Crystal record: MgCu2ZnO4 (C2)

MgCu2ZnO4 was built from MgCd2ZnO4 (Pmm2; itself made from ZnO by substitution) by replacing Cd by Cu, then rearranging the Zn and Cu atoms into a pattern of space group C2.

r2SCAN: meta-GGA DFT (VASP), gave the structure
PBEsol: plane-wave DFT (VASP), relaxed for itself

Computing times, on virtual CPUs of a shared AMD EPYC server
Method | k-points | One run
r2SCAN (VASP) | 7×7×7 | not given
r2SCAN (GPAW) | 7×7×7 | 2 h on 8 CPUs
PBEsol (VASP) | 7×7×7 | not given
r2SCAN-L (VASP) | 7×7×7 | not given
HSE06 (VASP) | 4×4×4 | not given
PBEsol+DMFT (w2dynamics) | 6×6×6 | not given
One run is the wall time to compute the 16-atom cell from scratch, at fixed geometry with those k-points, plus any analysis of its bands, orbitals and charges, which differs between methods. DMFT's k-points and times are for primitive cells, which can have fewer atoms, and one run covers its bands and all the iterations of its loop.

r2SCAN tends to overstate a metal's moments. r2SCAN often misses the gap of magnetic compounds like this one. Bulk MgCu2ZnO4 (C2 order) was computed with parallel spins. At its relaxed geometry under PBEsol, one antiparallel start ends within 15 meV per magnetic atom, so the true order is left open.

The crystal is monoclinic (C2). Its primitive cell in fractional coordinates:
a, b, c = 5.532, 5.534, 6.812 Å; α, β, γ = 111.49°, 111.48°, 95.63°
O 0.3919 0.3919 0.7837
O 0.9054 0.9054 0.8109
O 0.3428 0.8428 0.6857
O 0.8487 0.3487 0.6974
O 0.8924 0.9169 0.3012
O 0.4088 0.3843 0.3012
O 0.3393 0.8204 0.178
O 0.8387 0.3576 0.178
Mg 0.1661 0.6568 0.8234
Mg 0.6573 0.1666 0.8234
Zn 0.1671 0.6671 0.3342
Zn 0.0858 0.0858 0.1716
Cu 0.657 0.157 0.314
Cu 0.6002 0.6002 0.2003
Cu 0.0954 0.1017 0.6985
Cu 0.6031 0.5968 0.6985

Property | r2SCAN | PBEsol
Formation energy (eV/atom) | −1.452 | −1.275
Spin moment per atom (μB) | 0.16 | 0.12
Volume per atom (Å³) | 10.87 | 10.87

It has no band gap in r2SCAN, and the states at the Fermi level are mainly Cu d and O p. With 9×9×9 k-points in place of 7×7×7, r2SCAN gives a spin moment per atom of 0.19 μB. Dynamical mean-field theory (PBEsol+DMFT in w2dynamics; U = 9.4 eV and J = 0.98 eV on Cu d; a static U of 8 eV on O p) describes the paramagnet at 600 K. Such results depend on U and J, and a gap is typically 0.6 eV off. The paramagnet is an insulator, whose states are 50% Cu d just below the gap and 84% just above. It has a gap of about 3.0 eV and unscreened d moments of up to 0.9 μB.

At 0 K, the machine-learned potential SevenNet-l3i5 finds it unstable, with imaginary vibration in a supercell of 64 atoms (down to 30i cm⁻¹).